Cubic MgGa12 from first principles

The starting structure is a calculated one, made by putting other elements into a structure from the Materials Project or the Crystallography Open Database and relaxing it with the learned potential PET-OMat.

PBEsol: plane-wave DFT (our DFT code), gave the structure
HSE06: hybrid DFT (our DFT code), at the PBEsol geometry
PET-OMat-S: machine-learned potential, relaxed for itself
r2SCAN: meta-GGA DFT (our DFT code), relaxed for itself

Computing times, on virtual CPUs of a shared AMD EPYC server
Method | k-points | One run
PBEsol (our DFT code) | 6×6×6 | 24 s on 1 CPU
r2SCAN (our DFT code) | 6×6×6 | 28 s on 1 CPU
mTASK (VASP) | 6×6×6 | not given
HSE06 (our DFT code) | 6×6×6 | 34 s on 12 CPUs
PET-OMat-S | n/a | under 1 s on 1 CPU
One run is the wall time to compute the 13-atom cell from scratch, at fixed geometry with those k-points, plus any analysis of its bands, orbitals and charges, which differs between methods.

PBEsol: This metal's shear constants change too much with the k-mesh or smearing to give. HSE06 tends to make a metal's bands too wide and its moments too large, so a GGA is often nearer to measurement. The density of states is a broadened average over interpolated bands, and can be 20% or more from the value at the Fermi level itself.

Cubic, Im-3 (No. 204), with a = 7.743 Å
Mg 2a (0, 0, 0)
Ga 24g (0, 0.319, 0.186)

At 0 K, PBEsol finds no imaginary vibration at the zone centre, though PET-OMat-S finds it unstable, with imaginary vibration at the zone centre (down to 38i cm⁻¹).

Property | PBEsol | HSE06 | PET-OMat-S | r2SCAN
Formation energy (eV/atom) | −0.013 | n/a | −0.001 | 0.069
Volume per atom (Å³) | 17.85 | n/a | 19.20 | 18.10
Bulk modulus (GPa) | 58 | n/a | n/a | 49
Density of states within 0.4 eV of E_F (states/eV per atom) | 0.39 | 0.35 | n/a | 0.36
Highest phonon at Γ (cm⁻¹) | 250 | n/a | 215 | 253

It has no band gap in PBEsol, and the states at the Fermi level are mainly Ga p and Ga s. It has none in HSE06 either.